Orthorhombic Ca2YAu2AgIn3 from first principles

The starting structure is a calculated one from the Open Quantum Materials Database.

How was it computed?
We optimised the atoms and lattice with plane-wave r2SCAN in our DFT code, keeping the symmetry. For comparison we relaxed it with PBEsol (our DFT code) and the machine-learned potential MACE-MPA-0.

Computing times, on virtual CPUs of a shared AMD EPYC server
Method | k-points | One run
r2SCAN (our DFT code) | 9×5×5 | 2.4 min on 1 CPU
r2SCAN (VASP) | 9×5×5 | not given
PBEsol (our DFT code) | 9×5×5 | 91 s on 1 CPU
MGGAC (VASP) | 9×5×5 | not given
r2SCAN+SOC (our DFT code) | 9×5×5 | 2.6 min on 2 CPUs
HSE06 (our DFT code) | 9×5×5 | 99 s on 8 CPUs
MACE-MPA-0 | n/a | under 1 s on 1 CPU
One run is the wall time to compute the 9-atom cell from scratch, at fixed geometry with those k-points, plus any analysis of its bands, orbitals and charges, which differs between methods.

The density of states is a broadened average over interpolated bands, and can be 20% or more from the value at the Fermi level itself.

Where are the atoms?
{"space_group": "Amm2 (No. 38)", "abc_angstrom": [3.88, 13.67, 7.928], "angles": [90, 90, 90], "sites": [["Ca", "4d", 0, 0.2975, 0.5], ["Y", "2a", 0, 0, 0.3902], ["Ag", "2a", 0, 0, 0.7954], ["In", "2b", 0.5, 0, 0.0588], ["In", "4e", 0.5, 0.3676, 0.1663], ["Au", "4e", 0.5, 0.1641, 0.3]]}

What does the calculation predict?
Formation energy (eV/atom): r2SCAN gives −0.693, PBEsol gives −0.641, MACE-MPA-0 gives −0.615
Volume per atom (Å³): r2SCAN gives 23.36, PBEsol gives 22.69, MACE-MPA-0 gives 24.18
Bulk modulus (GPa): MACE-MPA-0 gives 54
Density of states at E_F (states/eV per atom): r2SCAN gives 0.51, PBEsol gives 0.54
Highest phonon at Γ (cm⁻¹): PBEsol gives 187, MACE-MPA-0 gives 161

It has no band gap in r2SCAN. It has none in HSE06 either. With 12×7×7 k-points in place of 9×5×5, r2SCAN gives a density of states at E_F of 0.59 states/eV per atom. r2SCAN-L in the program VASP has no result, as it failed a test of convergence.

What is known of its stability?
At 0 K, MACE-MPA-0 finds no imaginary vibration in a supercell of 18 atoms.